Y3Sc2Ga2N7 (I4/mmm)

Y3Sc2Ga2N7 was derived from Y3Sc2In2N7 (I4/mmm; itself made from ScN by substitution) by replacing In by Ga.

How was it computed?
The geometry is from HSE06 (our DFT code, 420 eV cutoff) under symmetry constraints. Values from r2SCAN (our DFT code) and the machine-learned potential SevenNet-l3i5 follow a separate relaxation.

Computing times, on virtual CPUs of a shared AMD EPYC server
Method | k-points | One run
HSE06 (our DFT code) | 7×7×7 | 46 s on 8 CPUs
r2SCAN (our DFT code) | 7×7×7 | 69 s on 1 CPU
r2SCAN+D3(BJ) (our DFT code) | 7×7×7 | 31 s on 1 CPU
v2-sregTM (VASP) | 7×7×7 | not given
HSE12s (our DFT code) | 5×5×5 | 38 s on 4 CPUs
SevenNet-l3i5 | n/a | under 1 s on 1 CPU
One run is the wall time to compute the 14-atom cell from scratch, at fixed geometry with those k-points, plus any analysis of its bands, orbitals and charges, which differs between methods. Semilocal runs correct the energies, forces and stresses of HSE12s (our DFT code) for a coarse k-mesh, and a single run's time leaves them out.

A machine-learned potential finds that this structure, once disturbed, distorts and gains at least 54 meV per atom.

What does the calculation predict?
Method | Band gap (eV) | Formation energy (eV/atom) | Volume per atom (Å³) | Harmonic-mean electron mass (m_e)
HSE06 | 1.21 | −1.261 | 12.43 | n/a
r2SCAN | 0.62 | −1.373 | 12.54 | 0.249
SevenNet-l3i5 | n/a | −1.202 | 12.76 | n/a

In HSE06 the gap is direct. Local-orbital LDA in the program CP2K disagrees on the band gap, giving 0.09 eV. PBEsol in our DFT code disagrees on the band gap, giving 0.09 eV.

What is known of its stability?
At 0 K, PBEsol in our DFT code finds it unstable, with imaginary vibration at the zone centre (down to 228i cm⁻¹).

Where are the atoms?
data_Y3Sc2Ga2N7
_symmetry_space_group_name_H-M 'I4/mmm'
_symmetry_Int_Tables_number 139
_cell_length_a 3.311
_cell_length_b 3.311
_cell_length_c 31.746
_cell_angle_alpha 90
_cell_angle_beta 90
_cell_angle_gamma 90
loop_
_atom_site_label
_atom_site_fract_x
_atom_site_fract_y
_atom_site_fract_z
N1 0 0 0.2898
N2 0 0 0.1356
N3 0 0 0.4284
N4 0 0 0
Sc1 0 0 0.3636
Y1 0 0 0.2104
Y2 0 0 0.5
Ga1 0 0 0.0714